Relaxed structures: Ca3NSb

In Ca3NSb, a fraction x of the N atoms was replaced by As. Every composition used one cell of 10 atoms with 2 of these sites, and the atoms and the lattice relaxed.

Ca3AsSb (Pm-3m), relaxed in PBEsol (VASP):
{"group": "Pm-3m", "cell": {"a": 5.424}, "sites": [["As", "1a", 0, 0, 0], ["Ca", "3d", 0, 0, 0.5], ["Sb", "1b", 0.5, 0.5, 0.5]]}
